Crystal record: SnSi5Ge2C4 (Pm)

This crystal was built from SnSi5Ge6 (Pm; itself made from SiGe by substitution) by replacing 66.7% of the Ge by C in an ordered pattern.

Structure relaxed by r2SCAN in the program VASP. Relaxed separately: PBE (GPAW) and the machine-learned potential PET-MAD-S 1.6.

Computing times, on virtual CPUs of a shared server
Method | k-points | One run
r2SCAN (VASP) | 5×8×3 | not given
r2SCAN (GPAW) | 5×8×3 | 1.8 min on 8 CPUs
PBE (GPAW) | 5×8×3 | 3 min on 2 CPUs
SCAN (VASP) | 5×8×3 | not given
PET-MAD-S 1.6 | n/a | under 1 s on 1 CPU
One run is the wall time to compute the 12-atom cell from scratch, at fixed geometry with those k-points, plus any analysis of its bands, orbitals and charges, which differs between methods.

The density of states is a broadened average over interpolated bands, and can be 20% or more from the value at the Fermi level itself. The formation energy's elemental references include diamond-cubic C.

The crystal is monoclinic (Pm). Its primitive cell in POSCAR format:
SnSi5Ge2C4
1.0
-6.3667 -0.1303 0
0 0 -3.2976
-0.172 -8.5867 0
Si Ge C Sn
5 2 4 1
Direct
0.9858 0 0.0258
0.5619 0.5 0.9737
0.7413 0 0.6972
0.154 0.5 0.6325
0.2543 0 0.3385
0.202 0.5 0.9021
0.4728 0.5 0.2382
0.7148 0 0.9194
0.8459 0.5 0.6158
0.9938 0 0.246
0.2492 0 0.5517
0.8241 0.5 0.3591

At 0 K, PET-MAD-S 1.6 finds no imaginary vibration in a supercell of 24 atoms. In r2SCAN it is unstable against its elements.

Method | Formation energy (eV/atom) | Volume per atom (Å³) | Bulk modulus (GPa) | Density of states within 0.4 eV of E_F (states/eV per atom)
r2SCAN | 0.344 | 15.02 | n/a | 0.18
PBE | 0.383 | 15.42 | n/a | 0.20
PET-MAD-S 1.6 | 0.345 | 15.01 | 111 | n/a

It has no band gap in r2SCAN. The tight-binding model GFN1-xTB has no result, as it failed a test of convergence.